Relaxed structures: MgZn3O4

Films of MgZn3O4 with (010) faces were cut to different thicknesses. Each has the bulk's composition, and bare surfaces. Indices refer to the conventional cell of the ordered crystal (Amm2). On the tetragonal axes of the simpler crystal in which Mg and Zn aren't told apart, (010) is of the type {110}. The in-plane lattice was held at the bulk's, and all atoms relaxed.

The (010) surface of MgZn3O4 (Amm2), 4.0 Å film, relaxed in PBE (VASP):
8
Lattice="7.903 0 0 0 3.2948 0 0 0 15.8821" pbc="T T F"
Zn 7.899 0 6.56
O 3.969 1.647 6.607
O 1.403 0 7.941
O 6.513 0 7.941
Mg 2.564 1.647 7.941
Zn 5.298 1.647 7.941
Zn 7.899 0 9.322
O 3.969 1.647 9.275

The (010) surface of MgZn3O4 (Amm2), 7.9 Å film, relaxed in PBE (VASP):
16
Lattice="7.903 0 0 0 3.2948 0 0 0 19.8462" pbc="T T F"
O 3.935 1.647 6.443
Zn 0.002 0 6.688
Zn 5.321 1.647 7.682
Mg 2.595 1.647 7.833
O 1.458 0 7.929
O 6.451 0 7.935
O 3.927 1.647 9.365
Zn 0.02 0 9.466
Zn 3.971 0 10.38
O 7.879 1.647 10.481
O 2.5 0 11.911
O 5.409 0 11.918
Mg 6.547 1.647 12.013
Zn 1.37 1.647 12.165
Zn 3.953 0 13.158
O 7.886 1.647 13.403

The (010) surface of MgZn3O4 (Amm2), 11.9 Å film, relaxed in PBE (VASP):
24
Lattice="7.903 0 0 0 3.2948 0 0 0 23.8103" pbc="T T F"
O 3.931 1.647 6.456
Zn 0 0 6.665
Zn 5.302 1.647 7.725
O 1.448 0 7.927
O 6.454 0 7.931
Mg 2.597 1.647 7.859
Zn 0.005 0 9.425
O 3.931 1.647 9.378
Zn 3.985 0 10.45
O 7.882 1.647 10.472
O 2.514 0 11.905
O 5.418 0 11.905
Zn 1.47 1.647 11.905
Mg 6.46 1.647 11.905
O 7.882 1.647 13.338
Zn 3.985 0 13.361
Zn 0.005 0 14.385
O 3.931 1.647 14.433
O 1.448 0 15.883
O 6.454 0 15.879
Mg 2.597 1.647 15.951
Zn 5.302 1.647 16.086
Zn 0 0 17.146
O 3.931 1.647 17.354
